Relaxed structures: Mo3Al

In Mo3Al, every Al atom was replaced by Cu or Zn. Each began in the structure of Mo3Al, and the atoms and the lattice relaxed within its symmetry.

Mo3Cu (Pm-3n), relaxed in AM05 (VASP):
{"group": "Pm-3n", "cell": {"a": 4.856}, "sites": [["Cu", "2a", 0, 0, 0], ["Mo", "6c", 0, 0.5, 0.25]]}

Mo3Cu (Pm-3n), relaxed in mBEEF (VASP):
{"group": "Pm-3n", "cell": {"a": 4.859}, "sites": [["Cu", "2a", 0, 0, 0], ["Mo", "6c", 0, 0.5, 0.25]]}

Mo3Cu (Pm-3n), relaxed in r2SCAN+rVV10 (VASP):
{"group": "Pm-3n", "cell": {"a": 4.883}, "sites": [["Cu", "2a", 0, 0, 0], ["Mo", "6c", 0, 0.5, 0.25]]}

Mo3Zn (Pm-3n), relaxed in AM05 (VASP):
{"group": "Pm-3n", "cell": {"a": 4.897}, "sites": [["Mo", "6c", 0, 0.5, 0.25], ["Zn", "2a", 0, 0, 0]]}

Mo3Zn (Pm-3n), relaxed in mBEEF (VASP):
{"group": "Pm-3n", "cell": {"a": 4.905}, "sites": [["Mo", "6c", 0, 0.5, 0.25], ["Zn", "2a", 0, 0, 0]]}

Mo3Cu (Pm-3n), held on the lattice of Mo3Al, relaxed in r2SCAN (our DFT code):
{"group": "Pm-3n", "cell": {"a": 4.945}, "sites": [["Cu", "2a", 0, 0, 0], ["Mo", "6c", 0, 0.5, 0.25]]}

Mo3Cu (Pm-3n), held on the lattice of Mo3Al, relaxed in PBEsol (our DFT code):
{"group": "Pm-3n", "cell": {"a": 4.92}, "sites": [["Cu", "2a", 0, 0, 0], ["Mo", "6c", 0, 0.5, 0.25]]}

Mo3Cu (Pm-3n), held on the lattice of Mo3Al, relaxed in AM05 (VASP):
{"group": "Pm-3n", "cell": {"a": 4.917}, "sites": [["Cu", "2a", 0, 0, 0], ["Mo", "6c", 0, 0.5, 0.25]]}

Mo3Cu (Pm-3n), held on the lattice of Mo3Al, relaxed in mBEEF (VASP):
{"group": "Pm-3n", "cell": {"a": 4.918}, "sites": [["Cu", "2a", 0, 0, 0], ["Mo", "6c", 0, 0.5, 0.25]]}

Mo3Cu (Pm-3n), held on the lattice of Mo3Al, relaxed in r2SCAN+rVV10 (VASP):
{"group": "Pm-3n", "cell": {"a": 4.941}, "sites": [["Cu", "2a", 0, 0, 0], ["Mo", "6c", 0, 0.5, 0.25]]}

Mo3Cu (Pm-3n), held on the lattice of Mo3Al, relaxed in HSE06 (our DFT code):
{"group": "Pm-3n", "cell": {"a": 4.92}, "sites": [["Cu", "2a", 0, 0, 0], ["Mo", "6c", 0, 0.5, 0.25]]}
